Relaxed structures: Ni6Zn8Ga

Films of Ni6Zn8Ga were cut with (0001) or (10-11) faces. Each has the bulk's composition, and bare surfaces. Indices refer to the conventional cell of the ordered crystal (R-3). On the hexagonal axes of the simpler crystal in which Zn and Ga aren't told apart, (0001) is of the type {0001}. The in-plane lattice was held at the bulk's, and all atoms relaxed.

Ni6Zn8Ga (R-3), relaxed in PBEsol:
{"group": "R-3", "cell": {"a": 6.898, "c": 14.53}, "sites": [["Ga", "3a", 0, 0, 0], ["Ni", "18f", 0.0008, 0.3309, 0.0452], ["Zn", "6c", 0, 0, 0.3326], ["Zn", "18f", 0.0015, 0.3395, 0.8789]]}

Ni6Zn8Ga (R-3), relaxed in r2SCAN+rVV10:
{"group": "R-3", "cell": {"a": 6.892, "c": 14.516}, "sites": [["Ga", "3a", 0, 0, 0], ["Ni", "18f", 0.0008, 0.331, 0.0455], ["Zn", "6c", 0, 0, 0.3325], ["Zn", "18f", 0.0012, 0.339, 0.8791]]}

The (0001) surface of Ni6Zn8Ga (R-3), 9.7 Å film, relaxed in r2SCAN:
30
Lattice="6.9219 0 0 -3.461 5.9945 0 0 0 21.3627" pbc="T T F"
Zn -1.078 2.003 6.548
Zn 2.266 4.06 6.548
Zn -1.188 5.927 6.548
Ni 4.591 0.04 7.588
Ni 1.2 1.998 7.588
Ni 4.591 3.956 7.588
Zn 0 0 8.19
Zn 0 3.996 8.197
Ga 3.461 1.998 8.323
Ni 2.309 0.004 8.909
Ni 5.764 1.998 8.909
Ni 2.31 3.993 8.909
Zn 1.12 2.002 10.018
Zn -2.287 4.023 10.018
Zn 1.167 5.964 10.018
Zn 2.294 0.031 11.344
Zn 5.748 1.971 11.344
Zn 2.341 3.992 11.344
Ni 1.151 2.002 12.454
Ni -2.303 3.997 12.454
Ni 1.152 5.99 12.454
Ga 0 3.996 13.04
Zn 0 0 13.173
Zn 3.461 1.998 13.165
Ni -1.13 2.038 13.774
Ni 2.261 3.996 13.774
Ni -1.13 5.954 13.774
Zn 4.649 0.068 14.815
Zn 1.195 1.935 14.815
Zn 4.539 3.992 14.815

The (0001) surface of Ni6Zn8Ga (R-3), 9.7 Å film, relaxed in PBEsol:
30
Lattice="6.8982 0 0 -3.4491 5.9741 0 0 0 21.3627" pbc="T T F"
Zn -1.075 1.996 6.548
Zn 2.258 4.045 6.548
Zn -1.183 5.907 6.548
Ni 4.575 0.042 7.595
Ni 1.198 1.991 7.595
Ni 4.575 3.941 7.595
Zn 0 0 8.204
Zn 0 3.983 8.212
Ga 3.449 1.991 8.351
Ni 2.299 0.002 8.912
Ni 5.747 1.99 8.912
Ni 2.302 3.982 8.912
Zn 1.114 1.998 10.022
Zn -2.276 4.011 10.022
Zn 1.162 5.94 10.022
Zn 2.287 0.034 11.34
Zn 5.725 1.963 11.34
Zn 2.335 3.976 11.34
Ni 1.148 1.992 12.451
Ni -2.298 3.984 12.451
Ni 1.15 5.972 12.451
Ga 0 3.983 13.012
Zn 0 0 13.159
Zn 3.449 1.991 13.151
Ni -1.126 2.033 13.768
Ni 2.251 3.983 13.768
Ni -1.126 5.932 13.768
Zn 4.632 0.067 14.815
Zn 1.191 1.929 14.815
Zn 4.525 3.978 14.815

The (0001) surface of Ni6Zn8Ga (R-3), 9.7 Å film, relaxed in r2SCAN+rVV10:
30
Lattice="6.8921 0 0 -3.4461 5.9688 0 0 0 21.3627" pbc="T T F"
Zn -1.073 1.994 6.553
Zn 2.256 4.042 6.553
Zn -1.183 5.901 6.553
Ni 4.57 0.043 7.593
Ni 1.198 1.99 7.593
Ni 4.57 3.937 7.593
Zn 0 0 8.199
Zn 0 3.979 8.206
Ga 3.446 1.99 8.352
Ni 2.297 0 8.915
Ni -1.149 1.989 8.915
Ni 2.298 3.979 8.915
Zn 1.117 1.993 10.02
Zn -2.279 4.005 10.02
Zn 1.162 5.94 10.02
Zn 2.284 0.029 11.342
Zn 5.725 1.964 11.342
Zn 2.329 3.976 11.342
Ni 4.595 0 12.448
Ni 1.148 1.989 12.448
Ni -2.297 3.979 12.448
Ga 0 3.979 13.011
Zn 0 0 13.163
Zn 3.446 1.99 13.157
Ni -1.124 2.032 13.77
Ni 2.248 3.979 13.77
Ni -1.124 5.926 13.77
Zn 4.629 0.067 14.81
Zn 1.19 1.926 14.81
Zn 4.519 3.975 14.81

The (10-11) surface of Ni6Zn8Ga (R-3), 11.1 Å film, relaxed in r2SCAN:
30
Lattice="6.289 0.0019 0 -2.4815 5.7787 0 0 0 23.6152" pbc="T T F"
Zn -0.662 5.411 6.931
Ni -0.497 3.045 7.144
Zn 5.577 0.493 7.296
Ni 1.616 4.375 7.462
Zn 1.455 1.953 7.888
Zn 3.633 3.258 8.303
Ni 3.371 0.685 8.582
Ga 0.091 4.143 9.167
Ni -0.775 1.92 9.265
Zn 2.63 5.248 9.784
Zn 1.133 0.675 10.209
Ni 4.53 3.98 10.639
Zn 3.67 1.74 10.792
Ni 0.524 5.236 11.156
Zn 0.075 2.696 11.579
Zn 2.41 3.956 12.036
Ni 1.961 1.416 12.46
Zn -1.184 4.912 12.823
Ni 4.244 2.674 12.976
Zn 3.834 0.198 13.406
Zn -0.145 1.404 13.831
Ni 3.26 4.732 14.35
Ga 2.394 2.509 14.448
Ni 1.596 0.188 15.033
Zn -1.148 3.393 15.312
Zn 1.03 4.698 15.728
Ni 0.869 2.277 16.153
Zn 5.678 0.381 16.319
Ni 2.982 3.607 16.471
Zn 3.148 1.24 16.684

The (10-11) surface of Ni6Zn8Ga (R-3), 11.1 Å film, relaxed in PBEsol:
30
Lattice="6.2705 -0.0001 0 -2.476 5.7609 0 0 0 23.6152" pbc="T T F"
Zn -0.682 5.396 6.972
Ni -0.488 3.036 7.16
Zn 5.564 0.501 7.31
Ni 1.612 4.369 7.467
Zn 1.461 1.96 7.913
Zn 3.633 3.267 8.308
Ni 3.369 0.686 8.592
Ga 0.11 4.125 9.186
Ni -0.775 1.918 9.279
Zn 2.627 5.236 9.795
Zn 1.134 0.675 10.2
Ni 4.523 3.976 10.647
Zn 3.639 1.752 10.783
Ni 0.527 5.23 11.163
Zn 0.074 2.686 11.583
Zn 2.401 3.944 12.032
Ni 1.949 1.399 12.452
Zn -1.163 4.877 12.832
Ni 4.224 2.654 12.969
Zn 3.817 0.194 13.415
Zn -0.151 1.393 13.82
Ni 3.251 4.712 14.336
Ga 2.366 2.505 14.429
Ni 1.583 0.183 15.023
Zn -1.157 3.363 15.307
Zn 1.015 4.669 15.702
Ni 0.864 2.26 16.148
Zn 5.658 0.368 16.305
Ni 2.964 3.594 16.455
Zn 3.158 1.233 16.643

The (10-11) surface of Ni6Zn8Ga (R-3), 11.1 Å film, relaxed in r2SCAN+rVV10:
30
Lattice="6.2643 0.0003 0 -2.4732 5.7554 0 0 0 23.6152" pbc="T T F"
Zn -0.668 5.392 6.946
Ni -0.504 3.029 7.153
Zn 5.558 0.488 7.311
Ni 1.606 4.357 7.467
Zn 1.444 1.948 7.91
Zn 3.616 3.25 8.321
Ni 3.357 0.683 8.592
Ga 0.091 4.126 9.174
Ni -0.773 1.912 9.277
Zn 2.618 5.227 9.793
Zn 1.129 0.673 10.212
Ni 4.511 3.967 10.645
Zn 3.646 1.738 10.791
Ni 0.524 5.216 11.158
Zn 0.075 2.685 11.578
Zn 2.399 3.939 12.037
Ni 1.95 1.407 12.457
Zn -1.172 4.885 12.824
Ni 4.227 2.656 12.97
Zn 3.818 0.195 13.403
Zn -0.144 1.397 13.822
Ni 3.247 4.711 14.338
Ga 2.383 2.497 14.441
Ni 1.59 0.185 15.023
Zn -1.143 3.373 15.294
Zn 1.029 4.675 15.705
Ni 0.868 2.267 16.148
Zn 5.653 0.381 16.304
Ni 2.978 3.595 16.463
Zn 3.142 1.231 16.669
